Relaxed structures: Cs2NaYF6

The amount of S in Cs2NaYF6 was varied, by putting it in place of one F atom in cells of 20 and 10 atoms. In each cell the atoms and the lattice relaxed.

S substituting for F in Cs2NaYF6 (Fm-3m), 8.33% S, spin-polarized, relaxed in r2SCAN (VASP):
20
Lattice="4.5017 0 4.8573 4.5017 0 -4.8573 0 9.0877 0" pbc="T T T"
Y 4.502 0 -4.85
F 4.502 0 -2.663
S 4.502 4.544 -2.531
F 2.356 4.544 -0.092
F 6.648 4.544 -0.092
F 2.189 0 0.031
F 6.814 0 0.031
Na 4.502 0 0.16
Y 4.502 4.544 0.18
F 4.502 2.347 0.253
F 4.502 6.741 0.253
F 4.502 4.544 2.337
Cs 2.312 2.133 2.477
Cs 6.692 2.133 2.477
Cs 2.312 6.954 2.477
Cs 6.692 6.954 2.477
F 4.502 0 2.641
Na 4.502 4.544 4.529
F 4.502 2.153 4.667
F 4.502 6.935 4.667

S substituting for F in Cs2NaYF6 (Fm-3m), 8.33% S, spin-polarized, relaxed in PBE (VASP):
20
Lattice="4.5618 0 4.9664 4.5618 0 -4.9664 0 9.2913 0" pbc="T T T"
F 4.562 0 -2.811
S 4.562 4.646 -2.543
Cs 2.241 2.185 -2.424
Cs 6.883 2.185 -2.424
Cs 2.241 7.106 -2.424
Cs 6.883 7.106 -2.424
F 2.412 4.646 -0.098
F 6.712 4.646 -0.098
F 2.205 0 -0.007
F 6.918 0 -0.007
Na 4.562 0 0.242
Y 4.562 4.646 0.207
F 4.562 2.437 0.298
F 4.562 6.854 0.298
F 4.562 4.646 2.38
F 4.562 0 2.693
F 4.562 2.168 4.743
Na 4.562 4.646 4.654
F 4.562 7.124 4.743
Y 4.562 0 4.933

S substituting for F in Cs2NaYF6 (Fm-3m), 16.7% S, spin-polarized, relaxed in r2SCAN (VASP):
10
Lattice="0 4.5739 4.9673 4.5739 0 4.9673 4.5739 4.5739 0" pbc="T T T"
Y 4.574 4.574 0.194
F 4.574 4.574 2.384
Cs 2.287 2.287 2.592
Na 4.574 4.574 4.693
F 4.574 2.167 4.976
F 2.167 4.574 4.976
F 6.981 4.574 4.976
F 4.574 6.981 4.976
S 4.574 4.574 7.381
Cs 6.861 6.861 7.559
